Cubic Fe2CrMn from first principles

Fe2CrMn was built from V2CrMn (Fm-3m) by replacing V by Fe.

Method
We optimised the atoms and lattice with plane-wave r2SCAN in our DFT code, keeping the symmetry. For comparison we relaxed it with PBEsol (our DFT code), the machine-learned potential MACE-MPA-0 and SOGGA11 (VASP).

Computing times, on virtual CPUs of a shared AMD EPYC server
Method | k-points | One run
r2SCAN (our DFT code) | 11×11×11 | 40 s on 1 CPU
r2SCAN (VASP) | 11×11×11 | not given
PBEsol (our DFT code) | 11×11×11 | 26 s on 1 CPU
SOGGA11 (VASP) | 11×11×11 | not given
r2SCAN (our DFT code, second run) | 11×11×11 | 21 s on 1 CPU
RPA@PBEsol (VASP) | n/a | not given
MACE-MPA-0 | n/a | under 1 s on 1 CPU
One run is the wall time to compute the 4-atom cell from scratch, at fixed geometry with those k-points, plus any analysis of its bands, orbitals and charges, which differs between methods. The RPA's time for a cell covers about twenty starts of its program, on the primitive cell and several k-meshes, which count as one run.

r2SCAN tends to overstate a metal's moments. The formation energy's elemental references include antiferromagnetic fcc Mn. SOGGA11 is a GGA of the Minnesota family, which keeps the gradient expansion to second order and was otherwise fitted to molecules. The density of states is a broadened average over interpolated bands, and can be 20% or more from the value at the Fermi level itself. Bulk Fe2CrMn was computed with parallel spins. At its relaxed geometry under PBEsol, one antiparallel start ends about 30 meV per magnetic atom higher, and no other order was tried. That test may not hold for r2SCAN, which finds much larger moments.

Structure
data_Fe2CrMn
_symmetry_space_group_name_H-M 'Fm-3m'
_symmetry_Int_Tables_number 225
_cell_length_a 5.811
_cell_length_b 5.811
_cell_length_c 5.811
_cell_angle_alpha 90
_cell_angle_beta 90
_cell_angle_gamma 90
loop_
_atom_site_label
_atom_site_fract_x
_atom_site_fract_y
_atom_site_fract_z
Fe1 0.25 0.25 0.25
Cr1 0 0 0
Mn1 0 0 0.5

Properties
Property | r2SCAN | PBEsol | MACE-MPA-0 | SOGGA11
Formation energy (eV/atom) | n/a | 0.086 | 0.074 | 0.079
Spin moment per atom (μB) | n/a | 1.19 | n/a | 1.22
Volume per atom (Å³) | n/a | 10.81 | 11.31 | 11.90
Bulk modulus (GPa) | n/a | 248 | 115 | 173
Density of states at E_F (states/eV per atom) | n/a | 1.00 | n/a | 1.11
Shear modulus (GPa) | n/a | 96 | 79 | 76

The hybrid HSE06 in our DFT code has no result, as its electronic state failed the program's own checks.

Stability
At 0 K, PBEsol finds no imaginary vibration at the zone centre. In r2SCAN it is unstable against its elements. The RPA's numerical error is about 5 meV per atom in a crystal with a clear gap and 15 in one without (40 in a magnetic metal), or at times three times that, so it doesn't resolve smaller differences. Its formation energies count from magnetic elements whose own energies can be 0.1 to 0.2 eV per atom off. In RPA@PBEsol (VASP), at the r2SCAN geometry and so with some strain energy, this crystal's formation energy from the elements is 0.120 eV/atom.